Relaxed structures: Hf2TiTe6

In Hf2TiTe6, every Ti atom was replaced by V or Nb. Each began in the structure of Hf2TiTe6, and the atoms and the lattice relaxed within its symmetry.

Hf2TiTe6 (C2/m), relaxed in rev-vdW-DF2 (VASP):
{"group": "C2/m", "cell": {"a": 17.736, "b": 3.86, "c": 8.263, "beta": 108.42}, "sites": [["Hf", "4i", 0.1654, 0.5, 0.3309], ["Te", "4i", 0.0036, 0.5, 0.757], ["Te", "4i", 0.1636, 0, 0.5882], ["Te", "4i", 0.1653, 0, 0.0742], ["Ti", "2a", 0, 0, 0]]}
